Crystal record: Au7CdInGa2 (C2)

This crystal was modelled from Au7In2Ga2 (C2/m) by replacing 50% of the In by Cd in an ordered pattern.

PBEsol: plane-wave DFT, gave the structure
HSE06: hybrid DFT, relaxed for itself
SevenNet-0: machine-learned potential, relaxed for itself
r2SCAN: meta-GGA DFT, relaxed for itself

Computing times, on virtual CPUs of a shared AMD EPYC server
Method | k-points | One run
PBEsol | 5×5×8 | 2.3 min on 1 CPU
r2SCAN | 5×5×8 | 2 min on 1 CPU
HSE06 | 5×5×8 | 2 min on 12 CPUs
HSE12 | 5×5×8 | 2.3 min on 8 CPUs
SevenNet-0 | n/a | under 1 s on 1 CPU
One run is the wall time to compute the 11-atom cell from scratch, at fixed geometry with those k-points, plus any analysis of its bands, orbitals and charges, which differs between methods.

The cell's proportions changed by 42% as it relaxed. A machine-learned potential finds that this structure, once disturbed, distorts and gains at least 9 meV per atom. HSE06 tends to make a metal's bands too wide and its moments too large, so a GGA is often nearer to measurement. The density of states is a broadened average over interpolated bands, and can be 20% or more from the value at the Fermi level itself. A review of the runs doubts the formation energy and density of states from r2SCAN, as this method may have relaxed the cell to another structure than the given one.

The crystal is monoclinic (C2). Its primitive cell in extended XYZ format, in Å:
11
Lattice="1.3879 -6.6641 -0.5746 6.7649 0.7565 -0.5746 -1.1803 0.8552 4.6161" pbc="T T T"
Ga 2.362 -1.642 -0.062
Ga 4.677 -3.319 3.529
Cd 1.781 -4.88 1.733
In 5.084 -0.321 1.733
Au 6.694 0.658 -0.575
Au 2.602 -1.853 2.579
Au 4.402 -3.156 0.888
Au 3.83 -5.723 -0.102
Au 3.002 0.858 3.184
Au 0.341 -3.195 3.569
Au 6.853 -1.932 0.282

Method | Formation energy (eV/atom) | Volume per atom (Å³) | Density of states within 0.4 eV of E_F (states/eV per atom)
PBEsol | −0.137 | 18.66 | 0.31
HSE06 | −0.145 | 19.10 | 0.26
SevenNet-0 | −0.169 | 20.00 | n/a
r2SCAN | −0.150 | 19.48 | 0.31

It has no band gap in PBEsol. It has none in HSE06 or HSE12 either.

At 0 K, PBEsol finds it unstable, with imaginary vibration at the zone centre (down to 27i cm⁻¹).